Relaxed structures: CsSnS3

In CsSnS3, a fraction x of the S atoms was replaced by Te. Every composition used one cell of 10 atoms with 6 of these sites, and the atoms and the lattice relaxed.

CsSnTe2S (P1), relaxed in r2SCAN (our DFT code):
10
Lattice="7.5299 1.4327 0.6492 -1.0862 7.9879 -0.4247 -3.3844 -3.6126 6.2826" pbc="T T T"
Te 3.418 7.14 0.856
Sn 5.152 5.011 0.957
S -0.268 4.826 1.225
Cs 0.577 0.378 1.819
S 4.989 3.442 2.818
Cs 2.014 4.759 3.916
Te -1.406 2.988 4.298
Te 3.213 0.731 4.937
Sn -2.262 0.674 5.594
Te -0.131 -0.909 6.115

CsSnTe2S (P1), relaxed in LDA (SIESTA):
10
Lattice="7.445 1.3823 0.6039 -1.0205 7.5201 -0.5733 -3.3544 -3.553 6.0869" pbc="T T T"
Sn 5.108 4.764 0.82
Te 3.431 6.971 0.811
S -0.184 4.497 1.208
Cs 0.548 0.375 1.645
S 4.913 3.119 2.628
Cs 2.044 4.314 3.682
Te -1.393 2.836 4.105
Te 3.141 0.54 4.565
Sn -2.204 0.461 5.305
Te -0.052 -1.128 5.818

Cs2Sn2Te5S (P1), relaxed in r2SCAN (our DFT code):
10
Lattice="7.8235 0.408 0.0716 -2.2182 7.7889 -0.01 -3.735 -2.7503 6.8011" pbc="T T T"
Te 3.094 6.187 0.526
Sn 5.02 4.282 0.746
Te -0.458 5.083 1.648
Te 3.883 2.276 2.309
Cs -0.173 0.788 2.417
S -2.502 2.834 4.214
Cs 2.038 4.719 4.647
Te 2.515 0.497 5.305
Sn -2.806 1.422 6.174
Te -1.26 -0.855 6.328

CsSnTe3 (P-1), relaxed in r2SCAN (our DFT code):
{"group": "P-1", "cell": {"a": 7.811, "b": 8.212, "c": 8.49, "alpha": 102.72, "beta": 115.92, "gamma": 102.85}, "sites": [["Cs", "2i", 0.2127, 0.1965, 0.3284], ["Sn", "2i", 0.1593, 0.4451, 0.8913], ["Te", "2i", 0.2053, 0.6125, 0.6534], ["Te", "2i", 0.26, 0.7031, 0.2261], ["Te", "2i", 0.3224, 0.1879, 0.9095]]}

CsSnTe3 (P-1), relaxed in LDA (SIESTA):
{"group": "P-1", "cell": {"a": 7.539, "b": 7.765, "c": 8.299, "alpha": 106.21, "beta": 116.18, "gamma": 102.39}, "sites": [["Cs", "2i", 0.2219, 0.2158, 0.3077], ["Sn", "2i", 0.1642, 0.4412, 0.8869], ["Te", "2i", 0.2224, 0.6343, 0.667], ["Te", "2i", 0.2789, 0.7275, 0.2505], ["Te", "2i", 0.3127, 0.1492, 0.8759]]}
